Relaxed structures: InGaN2

The outermost plane of In on both faces of a (11-20) film of InGaN2 was replaced by Al, As or Sb. The film has 20 atoms in its cell. They relaxed, at the in-plane lattice that an earlier step gave it.

A (11-20) film of InGaN2, about 8 Å thick (on the ordered crystal's own axes), with As for the outermost In, relaxed in PBEsol (VASP):
20
Lattice="5.4931 0 0 0 5.8037 0 0 0 20.0469" pbc="T T F"
As 0.031 4.866 6.569
N 0.806 3.167 6.753
Ga 2.626 3.153 7.097
N 3.722 4.65 7.078
In 5.449 1.919 8.224
N 0.741 5.708 8.204
N 3.274 1.851 8.382
Ga 2.734 5.76 8.359
N 0.726 2.793 10.023
Ga 2.663 2.858 10.023
N 3.225 4.804 10.023
In 5.43 4.776 10.023
N 3.274 1.851 11.664
Ga 2.734 5.76 11.688
In 5.449 1.919 11.823
N 0.741 5.708 11.843
Ga 2.626 3.153 12.95
N 3.722 4.65 12.969
N 0.806 3.167 13.294
As 0.031 4.866 13.478

A (11-20) film of InGaN2, about 8 Å thick (on the ordered crystal's own axes), with Sb for the outermost In, relaxed in PBEsol (VASP):
20
Lattice="5.4931 0 0 0 5.8037 0 0 0 20.0469" pbc="T T F"
Sb 0.046 4.916 6.387
N 0.823 3.032 6.655
N 3.594 4.678 7.003
Ga 2.615 3.109 7.088
In 5.464 1.939 8.241
N 0.763 5.738 8.226
N 3.297 1.856 8.396
Ga 2.733 5.766 8.366
N 0.752 2.83 10.023
Ga 2.69 2.871 10.023
N 3.252 4.808 10.023
In 5.445 4.805 10.023
N 3.297 1.856 11.651
Ga 2.733 5.766 11.681
In 5.464 1.939 11.805
N 0.763 5.738 11.821
Ga 2.615 3.109 12.959
N 3.594 4.678 13.044
N 0.823 3.032 13.392
Sb 0.046 4.916 13.66
